Computed properties of Ti2Cu3Ag3 (P21/m)

This crystal was modelled from TiCu3 (Pmmn) by making a 2 + 2 superlattice of Cu and Ag (100) planes.

r2SCAN: meta-GGA DFT (VASP), gave the structure
PBEsol: plane-wave DFT (GPAW), relaxed for itself
PET-MAD-S 1.6: machine-learned potential, relaxed for itself

Computing times, on virtual CPUs of a shared AMD EPYC server
Method | k-points | One run
r2SCAN (VASP) | 7×5×3 | not given
r2SCAN (GPAW) | 7×5×3 | 34 min on 8 CPUs
PBEsol (GPAW) | 7×5×3 | 3.8 min on 8 CPUs
PET-MAD-S 1.6 | n/a | under 1 s on 1 CPU
PBEsol+DMFT (w2dynamics) | 8×6×4 | not given
One run is the wall time to compute the 16-atom cell from scratch, at fixed geometry with those k-points, plus any analysis of its bands, orbitals and charges, which differs between methods. DMFT's k-points and times are for primitive cells, which can have fewer atoms, and one run covers its bands and all the iterations of its loop.

The density of states is a broadened average over interpolated bands, and can be 20% or more from the value at the Fermi level itself.

Monoclinic, P21/m (No. 11), with a = 4.677 Å, b = 5.679 Å, c = 8.964 Å, β = 90.0°
Ti 2e (0.161, 1/4, 0.647), 2e (0.157, 1/4, 0.108)
Ag 2e (0.833, 1/4, 0.368), 4f (0.334, 0.501, 0.366)
Cu 2e (0.187, 3/4, 0.115), 4f (0.332, 0.000, 0.884)

Property | r2SCAN | PBEsol | PET-MAD-S 1.6
Formation energy (eV/atom) | 0.063 | 0.011 | 0.054
Volume per atom (Å³) | 14.88 | 14.56 | 14.87
Bulk modulus (GPa) | n/a | n/a | 119
Density of states within 0.4 eV of E_F (states/eV per atom) | 0.65 | 0.66 | n/a

It has no band gap in r2SCAN. Dynamical mean-field theory (PBEsol+DMFT in w2dynamics; U = 3.7 eV and J = 0.57 eV on Ti d) describes the paramagnet at 600 K. Such results depend on U and J. The paramagnet is a Fermi liquid. It has a mass enhancement of 1.3 and no large unscreened d moment.

At 0 K, PET-MAD-S 1.6 finds no imaginary vibration in a supercell of 64 atoms. In r2SCAN it is unstable against its elements.